Relaxed structures: SiN2

In SiN2, one N atom in 16 was replaced by As or Se. All runs used one cell of 24 atoms, in which the atoms and the lattice relaxed.

As substituting for N in SiN2 (Pa-3), 1 in 16, relaxed in HSE06 (VASP):
{"group": "R3", "cell": {"a": 6.433, "c": 15.713}, "sites": [["As", "3a", 0, 0, 0.8], ["N", "3a", 0, 0, 0.2069], ["N", "3a", 0, 0, 0.2999], ["N", "3a", 0, 0, 0.688], ["N", "9b", 0.0368, 0.7688, 0.5681], ["N", "9b", 0.0417, 0.7746, 0.0666], ["N", "9b", 0.1036, 0.3915, 0.6004], ["N", "9b", 0.1063, 0.3947, 0.0988], ["Si", "3a", 0, 0, 0.4997], ["Si", "3a", 0, 0, 0.9991], ["Si", "9b", 0.1689, 0.3387, 0.3324], ["Si", "9b", 0.1805, 0.8189, 0.836]]}

As substituting for N in SiN2 (Pa-3), 1 in 16, relaxed in PBEsol (VASP):
{"group": "R3", "cell": {"a": 6.469, "c": 15.79}, "sites": [["As", "3a", 0, 0, 0.8001], ["N", "3a", 0, 0, 0.2071], ["N", "3a", 0, 0, 0.3002], ["N", "3a", 0, 0, 0.6875], ["N", "9b", 0.037, 0.7687, 0.568], ["N", "9b", 0.0415, 0.7745, 0.0665], ["N", "9b", 0.1037, 0.3914, 0.6003], ["N", "9b", 0.1062, 0.3944, 0.0989], ["Si", "3a", 0, 0, 0.4996], ["Si", "3a", 0, 0, 0.9989], ["Si", "9b", 0.169, 0.3389, 0.3325], ["Si", "9b", 0.1808, 0.819, 0.836]]}

As substituting for N in SiN2 (Pa-3), 1 in 16, relaxed in r2SCAN (VASP):
{"group": "R3", "cell": {"a": 6.466, "c": 15.8}, "sites": [["As", "3a", 0, 0, 0.8002], ["N", "3a", 0, 0, 0.2062], ["N", "3a", 0, 0, 0.3001], ["N", "3a", 0, 0, 0.6882], ["N", "9b", 0.0354, 0.7682, 0.568], ["N", "9b", 0.0406, 0.774, 0.0664], ["N", "9b", 0.1028, 0.3921, 0.6006], ["N", "9b", 0.1058, 0.3953, 0.099], ["Si", "3a", 0, 0, 0.4995], ["Si", "3a", 0, 0, 0.9993], ["Si", "9b", 0.169, 0.339, 0.3323], ["Si", "9b", 0.1801, 0.8188, 0.8359]]}

Se substituting for N in SiN2 (Pa-3), 1 in 16, spin-polarized, relaxed in HSE06 (VASP):
{"group": "R3", "cell": {"a": 6.431, "c": 15.756}, "sites": [["N", "3a", 0, 0, 0.3196], ["N", "3a", 0, 0, 0.6993], ["N", "3a", 0, 0, 0.7921], ["N", "9b", 0.0438, 0.2768, 0.0664], ["N", "9b", 0.0453, 0.2734, 0.5673], ["N", "9b", 0.101, 0.7061, 0.0999], ["N", "9b", 0.1072, 0.7066, 0.5992], ["Se", "3a", 0, 0, 0.1947], ["Si", "3a", 0, 0, 0.0017], ["Si", "3a", 0, 0, 0.5003], ["Si", "9b", 0.0089, 0.5048, 0.0011], ["Si", "9b", 0.03, 0.5138, 0.4969]]}

Se substituting for N in SiN2 (Pa-3), 1 in 16, spin-polarized, relaxed in PBEsol (VASP):
{"group": "R3", "cell": {"a": 6.468, "c": 15.825}, "sites": [["N", "3a", 0, 0, 0.2082], ["N", "3a", 0, 0, 0.3012], ["N", "3a", 0, 0, 0.6802], ["N", "9b", 0.0396, 0.7677, 0.5668], ["N", "9b", 0.0397, 0.7739, 0.0674], ["N", "9b", 0.1004, 0.3899, 0.6001], ["N", "9b", 0.1051, 0.393, 0.0994], ["Se", "3a", 0, 0, 0.8052], ["Si", "3a", 0, 0, 0.4999], ["Si", "3a", 0, 0, 0.998], ["Si", "9b", 0.1705, 0.8285, 0.3324], ["Si", "9b", 0.1805, 0.3637, 0.8364]]}

Se substituting for N in SiN2 (Pa-3), 1 in 16, spin-polarized, relaxed in r2SCAN (VASP):
{"group": "R3", "cell": {"a": 6.465, "c": 15.851}, "sites": [["N", "3a", 0, 0, 0.2072], ["N", "3a", 0, 0, 0.301], ["N", "3a", 0, 0, 0.6805], ["N", "9b", 0.0379, 0.7671, 0.5667], ["N", "9b", 0.0387, 0.7733, 0.0673], ["N", "9b", 0.0996, 0.3905, 0.6005], ["N", "9b", 0.1047, 0.3939, 0.0995], ["Se", "3a", 0, 0, 0.8057], ["Si", "3a", 0, 0, 0.4996], ["Si", "3a", 0, 0, 0.9985], ["Si", "9b", 0.171, 0.8283, 0.3321], ["Si", "9b", 0.1807, 0.3632, 0.8364]]}
